Ba2PbZr2TiO9 (P3m1)

This crystal was modelled from Pb3Zr2TiO9 (P3m1) by replacing 66.7% of the Pb by Ba in an ordered pattern.

Method
PBE: plane-wave DFT (VASP), gave the structure
r2SCAN: meta-GGA DFT (VASP), at the PBE geometry

Computing times, on virtual CPUs of a shared server
Method | k-points | One run
PBE (VASP) | 5×5×4 | 7.1 min on 1 CPU
r2SCAN (VASP) | 5×5×4 | 6.9 min on 4 CPUs
One run is the wall time to compute the 15-atom cell from scratch, at fixed geometry with those k-points, plus any analysis of its bands, orbitals and charges, which differs between methods.

A machine-learned potential finds that this structure, once disturbed, distorts and gains at least 7 meV per atom. Spin-orbit coupling is left out of the properties listed below, though the crystal holds Pb.

Properties
Property | PBE | r2SCAN
Band gap (eV) | 2.56 | 2.99
Formation energy (eV/atom) | −2.976 | n/a
Volume per atom (Å³) | 14.29 | n/a
Harmonic-mean electron mass (m_e) | 0.986 | n/a
Mean electronic permittivity | 5.80 | n/a

In PBE the gap is indirect; the valence edge is mainly O p; the conduction edge is mainly Ti d.

Stability
At 0 K, PBE finds it unstable, with imaginary vibration at the zone centre (down to 56i cm⁻¹).

Structure
Trigonal, P3m1 (No. 156), with a = 5.854 Å, c = 7.223 Å
O 3d (0.0054, 0.5027, 0.491), 3d (0.3262, 0.1631, 0.832), 3d (0.1724, 0.3448, 0.176)
Ti 1b (1/3, 2/3, 0.339)
Zr 1c (2/3, 1/3, 0.682), 1a (0, 0, 0.017)
Ba 1b (1/3, 2/3, 0.852), 1a (0, 0, 0.507)
Pb 1c (2/3, 1/3, 0.221)

Zr has 6 O at 2.04 to 2.20 Å; Ti has 6 O at 1.99 to 2.01 Å; Pb has 3 O at 2.60 Å.